Relaxed structures: MgZn5O6

A uniaxial stress strained MgZn5O6 along [001]. Positive strain is tensile. Indices refer to the conventional cell of the ordered crystal (Cm). On the hexagonal axes of the simpler crystal in which Mg and Zn aren't told apart, [001] is of the type <10-11>. The atoms and the rest of the lattice relaxed, so that the only stress is the imposed one.

MgZn5O6 (Cm), +1.2% uniaxial strain along [001], relaxed in PBE (VASP):
{"group": "Cm", "cell": {"a": 11.951, "b": 3.281, "c": 7.854, "beta": 104.8}, "sites": [["Mg", "2a", 0.4446, 0.5, 0.3864], ["O", "2a", 0.0944, 0, 0.5697], ["O", "2a", 0.1508, 0, 0.1842], ["O", "2a", 0.2625, 0.5, 0.905], ["O", "2a", 0.3202, 0.5, 0.5147], ["O", "2a", 0.4287, 0, 0.2405], ["O", "2a", 0.4848, 0, 0.8494], ["Zn", "2a", 0.0536, 0.5, 0.1103], ["Zn", "2a", 0.1114, 0.5, 0.7218], ["Zn", "2a", 0.2224, 0, 0.4461], ["Zn", "2a", 0.2778, 0, 0.0566], ["Zn", "2a", 0.3881, 0.5, 0.776]]}

MgZn5O6 (Cm), +2.4% uniaxial strain along [001], relaxed in PBE (VASP):
{"group": "Cm", "cell": {"a": 11.907, "b": 3.269, "c": 7.948, "beta": 105.05}, "sites": [["Mg", "2a", 0.4443, 0.5, 0.3863], ["O", "2a", 0.0945, 0, 0.5695], ["O", "2a", 0.1515, 0, 0.185], ["O", "2a", 0.2626, 0.5, 0.9049], ["O", "2a", 0.3208, 0.5, 0.5157], ["O", "2a", 0.4288, 0, 0.2404], ["O", "2a", 0.4856, 0, 0.8504], ["Zn", "2a", 0.053, 0.5, 0.1097], ["Zn", "2a", 0.1111, 0.5, 0.7217], ["Zn", "2a", 0.2219, 0, 0.4454], ["Zn", "2a", 0.2775, 0, 0.0563], ["Zn", "2a", 0.3876, 0.5, 0.7753]]}

MgZn5O6 (Cm), +3.6% uniaxial strain along [001], relaxed in PBE (VASP):
{"group": "Cm", "cell": {"a": 11.865, "b": 3.257, "c": 8.041, "beta": 105.34}, "sites": [["Mg", "2a", 0.444, 0.5, 0.3862], ["O", "2a", 0.0947, 0, 0.5694], ["O", "2a", 0.1522, 0, 0.1858], ["O", "2a", 0.2628, 0.5, 0.9048], ["O", "2a", 0.3214, 0.5, 0.5165], ["O", "2a", 0.429, 0, 0.2404], ["O", "2a", 0.4862, 0, 0.8512], ["Zn", "2a", 0.0525, 0.5, 0.1092], ["Zn", "2a", 0.1109, 0.5, 0.7216], ["Zn", "2a", 0.2213, 0, 0.4448], ["Zn", "2a", 0.2773, 0, 0.0561], ["Zn", "2a", 0.3871, 0.5, 0.7748]]}

MgZn5O6 (Cm), +3.6% uniaxial strain along [001], other dimensions held, relaxed in PBE (VASP):
{"group": "Cm", "cell": {"a": 12.023, "b": 3.294, "c": 8.041, "beta": 105.08}, "sites": [["Mg", "2a", 0.4442, 0.5, 0.3863], ["O", "2a", 0.0945, 0, 0.5694], ["O", "2a", 0.1518, 0, 0.1851], ["O", "2a", 0.2626, 0.5, 0.9046], ["O", "2a", 0.3208, 0.5, 0.516], ["O", "2a", 0.4288, 0, 0.2399], ["O", "2a", 0.4857, 0, 0.8505], ["Zn", "2a", 0.0531, 0.5, 0.1097], ["Zn", "2a", 0.1112, 0.5, 0.7219], ["Zn", "2a", 0.2217, 0, 0.4455], ["Zn", "2a", 0.2776, 0, 0.0563], ["Zn", "2a", 0.3876, 0.5, 0.7755]]}
